Relaxed structures: Ba2MgF6

Films of Ba2MgF6 with (10-10) faces were cut to different thicknesses. Each has the bulk's composition, and bare surfaces. Indices refer to the conventional cell of the ordered crystal (P-3m1). The in-plane lattice was held at the bulk's, and all atoms relaxed.

Ba2MgF6 (P-3m1), relaxed in HSE06:
{"group": "P-3m1", "cell": {"a": 5.777, "c": 4.5}, "sites": [["Ba", "2d", "1/3", "2/3", 0.2711], ["F", "6i", 0.1696, 0.3391, 0.7697], ["Mg", "1a", 0, 0, 0]]}

The (10-10) surface of Ba2MgF6 (P-3m1), 5.0 Å film, relaxed in HSE06:
9
Lattice="5.7759 0 0 0 4.5022 0 0 0 16.391" pbc="T T F"
F 2.888 3.508 6.51
Ba 0 3.28 6.704
F 1.295 1.037 7.404
F 4.481 1.037 7.404
Mg 2.888 0 8.195
F 1.295 3.465 8.987
F 4.481 3.465 8.987
Ba 0 1.222 9.687
F 2.888 0.994 9.881

The (10-10) surface of Ba2MgF6 (P-3m1), 5.0 Å film, relaxed in PBEsol:
9
Lattice="5.7306 0 0 0 4.4419 0 0 0 16.391" pbc="T T F"
F 2.865 3.445 6.509
Ba 0 3.241 6.709
F 1.278 1.033 7.405
F 4.453 1.033 7.405
Mg 2.865 0 8.195
F 1.278 3.409 8.986
F 4.453 3.409 8.986
Ba 0 1.201 9.682
F 2.865 0.997 9.882

The (10-10) surface of Ba2MgF6 (P-3m1), 5.0 Å film, relaxed in r2SCAN:
9
Lattice="5.7495 0 0 0 4.4899 0 0 0 16.391" pbc="T T F"
F 2.875 3.484 6.515
Ba 0 3.267 6.694
F 1.296 1.036 7.404
F 4.454 1.036 7.404
Mg 2.875 0 8.195
F 1.296 3.454 8.987
F 4.454 3.454 8.987
Ba 0 1.223 9.697
F 2.875 1.006 9.876

The (10-10) surface of Ba2MgF6 (P-3m1), 9.9 Å film, relaxed in HSE06:
18
Lattice="5.7759 0 0 0 4.5022 0 0 0 21.3538" pbc="T T F"
F 2.888 3.531 6.462
Ba 0 3.264 6.786
F 1.29 1.064 7.399
F 4.485 1.064 7.399
Mg 2.888 0.125 8.052
F 1.424 3.499 9.029
F 4.351 3.499 9.029
F 2.888 1.07 9.837
Ba 0 1.19 9.947
Ba 2.888 3.312 11.407
F 0 3.432 11.517
F 1.463 1.003 12.324
F 4.312 1.003 12.324
Mg 0 4.377 13.302
F 1.597 3.438 13.955
F 4.178 3.438 13.955
Ba 2.888 1.239 14.568
F 0 0.972 14.892

The (10-10) surface of Ba2MgF6 (P-3m1), 9.9 Å film, relaxed in PBEsol:
18
Lattice="5.7306 0 0 0 4.4419 0 0 0 21.3538" pbc="T T F"
F 2.865 3.455 6.48
Ba 0 3.224 6.806
F 1.271 1.052 7.419
F 4.459 1.052 7.419
Mg 2.865 0.108 8.074
F 1.404 3.433 9.046
F 4.326 3.433 9.046
F 2.865 1.056 9.856
Ba 0 1.176 9.945
Ba 2.865 3.266 11.409
F 0 3.386 11.498
F 1.461 1.009 12.308
F 4.269 1.009 12.308
Mg 0 4.334 13.28
F 1.594 3.39 13.935
F 4.137 3.39 13.935
Ba 2.865 1.218 14.548
F 0 0.987 14.873

The (10-10) surface of Ba2MgF6 (P-3m1), 9.9 Å film, relaxed in r2SCAN:
18
Lattice="5.7495 0 0 0 4.4899 0 0 0 21.3538" pbc="T T F"
F 2.875 3.497 6.477
Ba 0 3.249 6.778
F 1.29 1.054 7.408
F 4.46 1.054 7.408
Mg 2.875 0.104 8.069
F 1.419 3.474 9.033
F 4.33 3.474 9.033
F 2.875 1.062 9.841
Ba 0 1.194 9.938
Ba 2.875 3.295 11.415
F 0 3.428 11.513
F 1.456 1.016 12.321
F 4.294 1.016 12.321
Mg 0 4.386 13.285
F 1.585 3.436 13.946
F 4.164 3.436 13.946
Ba 2.875 1.241 14.576
F 0 0.993 14.877

The (10-10) surface of Ba2MgF6 (P-3m1), 14.9 Å film, relaxed in HSE06:
27
Lattice="5.7759 0 0 0 4.5022 0 0 0 26.3167" pbc="T T F"
F 2.888 3.523 6.441
Ba 0 3.26 6.756
F 1.292 1.054 7.376
F 4.484 1.054 7.376
Mg 2.888 0.105 8.043
F 1.423 3.487 9.005
F 4.352 3.487 9.005
F 2.888 1.057 9.824
Ba 0 1.2 9.883
Ba 2.888 3.289 11.454
F 0 3.457 11.47
F 1.468 1.032 12.303
F 4.308 1.032 12.303
Mg 0 0 13.158
F 1.468 3.47 14.014
F 4.308 3.47 14.014
F 0 1.045 14.846
Ba 2.888 1.213 14.863
Ba 0 3.302 16.433
F 2.888 3.445 16.493
F 1.423 1.015 17.312
F 4.352 1.015 17.312
Mg 2.888 4.397 18.274
F 1.292 3.449 18.941
F 4.484 3.449 18.941
Ba 0 1.243 19.561
F 2.888 0.979 19.876

The (10-10) surface of Ba2MgF6 (P-3m1), 14.9 Å film, relaxed in PBEsol:
27
Lattice="5.7306 0 0 0 4.4419 0 0 0 26.3167" pbc="T T F"
F 2.865 3.444 6.479
Ba 0 3.215 6.797
F 1.273 1.038 7.414
F 4.458 1.038 7.414
Mg 2.865 0.088 8.083
F 1.404 3.418 9.041
F 4.327 3.418 9.041
F 2.865 1.041 9.861
Ba 0 1.18 9.904
Ba 2.865 3.244 11.47
F 0 3.399 11.47
F 1.468 1.031 12.306
F 4.262 1.031 12.306
Mg 0 0 13.158
F 1.468 3.411 14.011
F 4.262 3.411 14.011
F 0 1.043 14.846
Ba 2.865 1.198 14.847
Ba 0 3.262 16.413
F 2.865 3.4 16.455
F 1.404 1.024 17.276
F 4.327 1.024 17.276
Mg 2.865 4.354 18.234
F 1.273 3.404 18.903
F 4.458 3.404 18.903
Ba 0 1.227 19.52
F 2.865 0.998 19.837

The (10-10) surface of Ba2MgF6 (P-3m1), 14.9 Å film, relaxed in r2SCAN:
27
Lattice="5.7495 0 0 0 4.4899 0 0 0 26.3167" pbc="T T F"
F 2.875 3.491 6.469
Ba 0 3.247 6.763
F 1.291 1.047 7.397
F 4.459 1.047 7.397
Mg 2.875 0.089 8.071
F 1.419 3.466 9.022
F 4.33 3.466 9.022
F 2.875 1.054 9.839
Ba 0 1.203 9.893
Ba 2.875 3.276 11.467
F 0 3.444 11.477
F 1.463 1.037 12.312
F 4.287 1.037 12.312
Mg 0 0 13.158
F 1.463 3.453 14.005
F 4.287 3.453 14.005
F 0 1.046 14.84
Ba 2.875 1.213 14.849
Ba 0 3.287 16.424
F 2.875 3.436 16.477
F 1.419 1.024 17.294
F 4.33 1.024 17.294
Mg 2.875 4.4 18.246
F 1.291 3.443 18.92
F 4.459 3.443 18.92
Ba 0 1.243 19.554
F 2.875 0.999 19.847

The (10-10) surface of Ba2MgF6 (P-3m1), 19.9 Å film, relaxed in HSE06:
36
Lattice="5.7759 0 0 0 4.5022 0 0 0 31.2795" pbc="T T F"
F 2.888 3.52 6.421
Ba 0 3.256 6.736
F 1.292 1.05 7.356
F 4.484 1.05 7.356
Mg 2.888 0.103 8.022
F 1.424 3.483 8.985
F 4.352 3.483 8.985
F 2.888 1.054 9.804
Ba 0 1.194 9.867
Ba 2.888 3.287 11.426
F 0 3.45 11.45
F 1.467 1.023 12.284
F 4.309 1.023 12.284
Mg 0 4.486 13.15
F 1.47 3.456 13.988
F 4.306 3.456 13.988
F 0 1.031 14.834
Ba 2.888 1.222 14.795
F 2.888 3.472 16.446
Ba 0 3.28 16.485
F 1.418 1.046 17.292
F 4.358 1.046 17.292
Mg 2.888 0.017 18.13
F 1.421 3.479 18.995
F 4.355 3.479 18.995
F 2.888 1.052 19.83
Ba 0 1.215 19.853
Ba 2.888 3.308 21.412
F 0 3.448 21.476
F 1.464 1.019 22.295
F 4.312 1.019 22.295
Mg 0 4.4 23.258
F 1.596 3.452 23.923
F 4.179 3.452 23.923
Ba 2.888 1.247 24.543
F 0 0.982 24.859

The (10-10) surface of Ba2MgF6 (P-3m1), 19.9 Å film, relaxed in PBEsol:
36
Lattice="5.7306 0 0 0 4.4419 0 0 0 31.2795" pbc="T T F"
F 2.865 3.437 6.478
Ba 0 3.208 6.796
F 1.273 1.031 7.414
F 4.458 1.031 7.414
Mg 2.865 0.081 8.081
F 1.404 3.412 9.041
F 4.326 3.412 9.041
F 2.865 1.035 9.86
Ba 0 1.172 9.907
Ba 2.865 3.238 11.463
F 0 3.39 11.47
F 1.468 1.019 12.305
F 4.263 1.019 12.305
Mg 0 4.425 13.168
F 1.47 3.398 14.007
F 4.261 3.398 14.007
Ba 2.865 1.201 14.803
F 0 1.028 14.853
F 2.865 3.414 16.427
Ba 0 3.241 16.476
F 1.396 1.044 17.273
F 4.335 1.044 17.273
Mg 2.865 0.016 18.111
F 1.398 3.423 18.975
F 4.333 3.423 18.975
F 2.865 1.052 19.809
Ba 0 1.204 19.816
Ba 2.865 3.27 21.372
F 0 3.407 21.419
F 1.461 1.03 22.238
F 4.27 1.03 22.238
Mg 0 4.36 23.198
F 1.592 3.411 23.866
F 4.138 3.411 23.866
Ba 2.865 1.234 24.483
F 0 1.005 24.801

The (10-10) surface of Ba2MgF6 (P-3m1), 19.9 Å film, relaxed in r2SCAN:
36
Lattice="5.7495 0 0 0 4.4899 0 0 0 31.2795" pbc="T T F"
F 2.875 3.491 6.462
Ba 0 3.246 6.756
F 1.291 1.046 7.39
F 4.459 1.046 7.39
Mg 2.875 0.089 8.063
F 1.42 3.465 9.015
F 4.33 3.465 9.015
F 2.875 1.053 9.833
Ba 0 1.2 9.889
Ba 2.875 3.276 11.455
F 0 3.441 11.47
F 1.462 1.032 12.305
F 4.288 1.032 12.305
Mg 0 4.479 13.162
F 1.463 3.445 13.995
F 4.286 3.445 13.995
F 0 1.037 14.839
Ba 2.875 1.221 14.803
F 2.875 3.453 16.44
Ba 0 3.269 16.477
F 1.412 1.045 17.284
F 4.338 1.045 17.284
Mg 2.875 0.011 18.118
F 1.413 3.458 18.975
F 4.337 3.458 18.975
F 2.875 1.049 19.809
Ba 0 1.213 19.824
Ba 2.875 3.29 21.39
F 0 3.437 21.447
F 1.455 1.025 22.264
F 4.294 1.025 22.264
Mg 0 4.4 23.216
F 1.584 3.444 23.889
F 4.166 3.444 23.889
Ba 2.875 1.244 24.523
F 0 0.999 24.818
